Relaxed structures: ScBi2AlO6

In ScBi2AlO6, one Bi atom in 8 was replaced by Sn or Pb. All runs used one cell of 40 atoms, in which the atoms and the lattice relaxed.

Sn substituting for Bi in ScBi2AlO6 (R-3), 1 in 8, spin-polarized, relaxed in PBEsol (VASP):
{"group": "R3", "cell": {"a": 11.217, "c": 13.239}, "sites": [["Al", "3a", 0, 0, 0.4981], ["Al", "9b", 0.0021, 0.5002, 0.5007], ["Bi", "3a", 0, 0, 0.271], ["Bi", "9b", 0.0002, 0.4996, 0.2717], ["Bi", "9b", 0.0005, 0.4989, 0.7297], ["O", "9b", 0.0144, 0.2959, 0.7467], ["O", "9b", 0.017, 0.8058, 0.7457], ["O", "9b", 0.0389, 0.8873, 0.4117], ["O", "9b", 0.0518, 0.6819, 0.9208], ["O", "9b", 0.0541, 0.1848, 0.9248], ["O", "9b", 0.1284, 0.4468, 0.9205], ["O", "9b", 0.1502, 0.0379, 0.587], ["O", "9b", 0.1851, 0.131, 0.0792], ["Sc", "3a", 0, 0, 0.9986], ["Sc", "9b", 0.1668, 0.3339, 0.3334], ["Sn", "3a", 0, 0, 0.7167]]}

Pb substituting for Bi in ScBi2AlO6 (R-3), 1 in 8, spin-polarized, relaxed in PBEsol (VASP):
{"group": "R3", "cell": {"a": 11.219, "c": 13.261}, "sites": [["Al", "3a", 0, 0, 0.5003], ["Al", "9b", 0.001, 0.5, 0.5011], ["Bi", "3a", 0, 0, 0.272], ["Bi", "9b", 0.0006, 0.4983, 0.2715], ["Bi", "9b", 0.1681, 0.8318, 0.0632], ["O", "9b", 0.0139, 0.7969, 0.7485], ["O", "9b", 0.0159, 0.2948, 0.7455], ["O", "9b", 0.038, 0.8873, 0.4101], ["O", "9b", 0.0511, 0.1813, 0.9218], ["O", "9b", 0.0529, 0.6837, 0.9223], ["O", "9b", 0.1284, 0.4457, 0.9209], ["O", "9b", 0.1562, 0.0422, 0.5813], ["O", "9b", 0.1847, 0.1315, 0.0796], ["Pb", "3a", 0, 0, 0.7344], ["Sc", "3a", 0, 0, 0.0018], ["Sc", "9b", 0.1671, 0.3353, 0.3316]]}
